Relaxed structures: TiV3C3

Biaxial strain was applied to TiV3C3 in the (0001) plane. Positive strain is tensile. Indices refer to the conventional cell of the ordered crystal (R3m). The atoms and the rest of the lattice relaxed, so that the only stress is the imposed one.

TiV3C3 (R3m), relaxed in GAM (VASP):
{"group": "R3m", "cell": {"a": 2.946, "c": 28.063}, "sites": [["C", "3a", 0, 0, 0.0842], ["C", "3a", 0, 0, 0.5035], ["C", "3a", 0, 0, 0.9983], ["Ti", "3a", 0, 0, 0.6247], ["V", "3a", 0, 0, 0.2058], ["V", "3a", 0, 0, 0.3758], ["V", "3a", 0, 0, 0.7927]]}

TiV3C3 (R3m), -3% biaxial strain in the (0001) plane, relaxed in r2SCAN (VASP):
{"group": "R3m", "cell": {"a": 2.881, "c": 28.747}, "sites": [["C", "3a", 0, 0, 0.0019], ["C", "3a", 0, 0, 0.4967], ["C", "3a", 0, 0, 0.9153], ["Ti", "3a", 0, 0, 0.3763], ["V", "3a", 0, 0, 0.2065], ["V", "3a", 0, 0, 0.6251], ["V", "3a", 0, 0, 0.7932]]}

TiV3C3 (R3m), -3% biaxial strain in the (0001) plane, relaxed in PBEsol (VASP):
{"group": "R3m", "cell": {"a": 2.856, "c": 28.606}, "sites": [["C", "3a", 0, 0, 0.0845], ["C", "3a", 0, 0, 0.5031], ["C", "3a", 0, 0, 0.9982], ["Ti", "3a", 0, 0, 0.6237], ["V", "3a", 0, 0, 0.2072], ["V", "3a", 0, 0, 0.3746], ["V", "3a", 0, 0, 0.7937]]}

TiV3C3 (R3m), -3% biaxial strain in the (0001) plane, relaxed in GAM (VASP):
{"group": "R3m", "cell": {"a": 2.857, "c": 28.712}, "sites": [["C", "3a", 0, 0, 0.0018], ["C", "3a", 0, 0, 0.4971], ["C", "3a", 0, 0, 0.9155], ["Ti", "3a", 0, 0, 0.3763], ["V", "3a", 0, 0, 0.2062], ["V", "3a", 0, 0, 0.6253], ["V", "3a", 0, 0, 0.7928]]}

TiV3C3 (R3m), -1.5% biaxial strain in the (0001) plane, relaxed in r2SCAN (VASP):
{"group": "R3m", "cell": {"a": 2.926, "c": 28.433}, "sites": [["C", "3a", 0, 0, 0.0019], ["C", "3a", 0, 0, 0.4963], ["C", "3a", 0, 0, 0.9154], ["Ti", "3a", 0, 0, 0.3758], ["V", "3a", 0, 0, 0.2071], ["V", "3a", 0, 0, 0.6245], ["V", "3a", 0, 0, 0.7938]]}

TiV3C3 (R3m), -1.5% biaxial strain in the (0001) plane, relaxed in PBEsol (VASP):
{"group": "R3m", "cell": {"a": 2.9, "c": 28.282}, "sites": [["C", "3a", 0, 0, 0.0018], ["C", "3a", 0, 0, 0.4967], ["C", "3a", 0, 0, 0.9156], ["Ti", "3a", 0, 0, 0.3758], ["V", "3a", 0, 0, 0.2068], ["V", "3a", 0, 0, 0.6249], ["V", "3a", 0, 0, 0.7935]]}

TiV3C3 (R3m), -1.5% biaxial strain in the (0001) plane, relaxed in GAM (VASP):
{"group": "R3m", "cell": {"a": 2.902, "c": 28.393}, "sites": [["C", "3a", 0, 0, 0.0843], ["C", "3a", 0, 0, 0.5032], ["C", "3a", 0, 0, 0.9982], ["Ti", "3a", 0, 0, 0.6242], ["V", "3a", 0, 0, 0.2065], ["V", "3a", 0, 0, 0.3753], ["V", "3a", 0, 0, 0.7932]]}

TiV3C3 (R3m), +1.5% biaxial strain in the (0001) plane, relaxed in r2SCAN (VASP):
{"group": "R3m", "cell": {"a": 3.015, "c": 27.791}, "sites": [["C", "3a", 0, 0, 0.0019], ["C", "3a", 0, 0, 0.4955], ["C", "3a", 0, 0, 0.9155], ["Ti", "3a", 0, 0, 0.3751], ["V", "3a", 0, 0, 0.2082], ["V", "3a", 0, 0, 0.6237], ["V", "3a", 0, 0, 0.7951]]}

TiV3C3 (R3m), +1.5% biaxial strain in the (0001) plane, relaxed in PBEsol (VASP):
{"group": "R3m", "cell": {"a": 2.989, "c": 27.589}, "sites": [["C", "3a", 0, 0, 0.0842], ["C", "3a", 0, 0, 0.504], ["C", "3a", 0, 0, 0.9984], ["Ti", "3a", 0, 0, 0.625], ["V", "3a", 0, 0, 0.2052], ["V", "3a", 0, 0, 0.3761], ["V", "3a", 0, 0, 0.7922]]}

TiV3C3 (R3m), +1.5% biaxial strain in the (0001) plane, relaxed in GAM (VASP):
{"group": "R3m", "cell": {"a": 2.99, "c": 27.713}, "sites": [["C", "3a", 0, 0, 0.0015], ["C", "3a", 0, 0, 0.4962], ["C", "3a", 0, 0, 0.9159], ["Ti", "3a", 0, 0, 0.3748], ["V", "3a", 0, 0, 0.2079], ["V", "3a", 0, 0, 0.6237], ["V", "3a", 0, 0, 0.795]]}

TiV3C3 (R3m), +3% biaxial strain in the (0001) plane, relaxed in r2SCAN (VASP):
{"group": "R3m", "cell": {"a": 3.06, "c": 27.464}, "sites": [["C", "3a", 0, 0, 0.0018], ["C", "3a", 0, 0, 0.4951], ["C", "3a", 0, 0, 0.9156], ["Ti", "3a", 0, 0, 0.3749], ["V", "3a", 0, 0, 0.2085], ["V", "3a", 0, 0, 0.6234], ["V", "3a", 0, 0, 0.7957]]}

TiV3C3 (R3m), +3% biaxial strain in the (0001) plane, relaxed in PBEsol (VASP):
{"group": "R3m", "cell": {"a": 3.033, "c": 27.23}, "sites": [["C", "3a", 0, 0, 0.0015], ["C", "3a", 0, 0, 0.4957], ["C", "3a", 0, 0, 0.9159], ["Ti", "3a", 0, 0, 0.3748], ["V", "3a", 0, 0, 0.2081], ["V", "3a", 0, 0, 0.6235], ["V", "3a", 0, 0, 0.7955]]}

TiV3C3 (R3m), +3% biaxial strain in the (0001) plane, relaxed in GAM (VASP):
{"group": "R3m", "cell": {"a": 3.034, "c": 27.36}, "sites": [["C", "3a", 0, 0, 0.0839], ["C", "3a", 0, 0, 0.5041], ["C", "3a", 0, 0, 0.9987], ["Ti", "3a", 0, 0, 0.6255], ["V", "3a", 0, 0, 0.2044], ["V", "3a", 0, 0, 0.3767], ["V", "3a", 0, 0, 0.7916]]}

TiV3C3 (R3m), +3% biaxial strain in the (0001) plane, other dimensions held, relaxed in r2SCAN (VASP):
{"group": "R3m", "cell": {"a": 3.06, "c": 28.119}, "sites": [["C", "3a", 0, 0, 0.0015], ["C", "3a", 0, 0, 0.4956], ["C", "3a", 0, 0, 0.9155], ["Ti", "3a", 0, 0, 0.3739], ["V", "3a", 0, 0, 0.2088], ["V", "3a", 0, 0, 0.6233], ["V", "3a", 0, 0, 0.7963]]}

TiV3C3 (R3m), +3% biaxial strain in the (0001) plane, other dimensions held, relaxed in PBEsol (VASP):
{"group": "R3m", "cell": {"a": 3.033, "c": 27.948}, "sites": [["C", "3a", 0, 0, 0.0012], ["C", "3a", 0, 0, 0.4963], ["C", "3a", 0, 0, 0.9159], ["Ti", "3a", 0, 0, 0.3738], ["V", "3a", 0, 0, 0.2084], ["V", "3a", 0, 0, 0.6234], ["V", "3a", 0, 0, 0.7961]]}

TiV3C3 (R3m), +3% biaxial strain in the (0001) plane, other dimensions held, relaxed in GAM (VASP):
{"group": "R3m", "cell": {"a": 3.034, "c": 28.06}, "sites": [["C", "3a", 0, 0, 0.0841], ["C", "3a", 0, 0, 0.5037], ["C", "3a", 0, 0, 0.9987], ["Ti", "3a", 0, 0, 0.6263], ["V", "3a", 0, 0, 0.2039], ["V", "3a", 0, 0, 0.3768], ["V", "3a", 0, 0, 0.7915]]}
